TeSeO4 (C2)

TeSeO4 was derived from TeSeO4 (Pmmn) by rearranging the Se and Te atoms into a pattern of space group C2.

rev-vdW-DF2: plane-wave DFT (VASP), gave the structure
HSE06+D3(BJ): hybrid DFT (VASP), at the rev-vdW-DF2 geometry

Computing times, on virtual CPUs of a shared Intel Xeon server
Method | k-points | One run
rev-vdW-DF2 (VASP) | 4×4×4 | 3.8 min on 12 CPUs
r2SCAN+D3(BJ) (VASP) | 4×4×4 | 4.9 min on 6 CPUs
TM (VASP) | 4×4×4 | 6.8 min on 6 CPUs
B1WC (VASP) | 2×2×2 | 4.8 min on 16 CPUs
HSE06+D3(BJ) (VASP) | 2×2×2 | 5.3 min on 16 CPUs
One run is the wall time to compute the 24-atom cell from scratch, at fixed geometry with those k-points, plus any analysis of its bands, orbitals and charges, which differs between methods.

Spin-orbit coupling is left out of the properties listed below, though the crystal holds Te.

data_TeSeO4
_symmetry_space_group_name_H-M 'C2'
_symmetry_Int_Tables_number 5
_cell_length_a 13.672
_cell_length_b 7.894
_cell_length_c 9.717
_cell_angle_alpha 90
_cell_angle_beta 134.6
_cell_angle_gamma 90
loop_
_atom_site_label
_atom_site_fract_x
_atom_site_fract_y
_atom_site_fract_z
O1 0.1565 0.0803 0.0014
O2 0.3443 0.0881 0.0023
O3 0.3408 0.4362 0.4881
O4 0.1464 0.3997 0.4899
O5 0.0973 0.7793 0.194
O6 0.0908 0.2638 0.1828
O7 0.4124 0.244 0.3158
O8 0.1022 0.2226 0.6997
Se1 0.2638 0.7308 0.0207
Te1 0.2638 0.2488 0.5066
Se2 0 0.1188 0
Te2 0 0.6076 0
Se3 0 0.8894 0.5
Te3 0 0.397 0.5

At 0 K, the machine-learned potential MACE-MPA-0+D3(BJ) finds it unstable, with imaginary vibration at the zone centre (down to 110i cm⁻¹). In rev-vdW-DF2 another ordering, of space group P-1, lies 20 meV/atom lower.

Property | Method and value
Band gap (eV) | rev-vdW-DF2 gives 2.08, HSE06+D3(BJ) gives 3.13
Formation energy (eV/atom) | rev-vdW-DF2 gives −0.930
Volume per atom (Å³) | rev-vdW-DF2 gives 15.56
Harmonic-mean electron mass (m_e) | rev-vdW-DF2 gives 0.466

In rev-vdW-DF2 the gap is nearly direct in this ordered cell; the valence edge is mainly O p; the conduction edge is mainly Se p and Te p.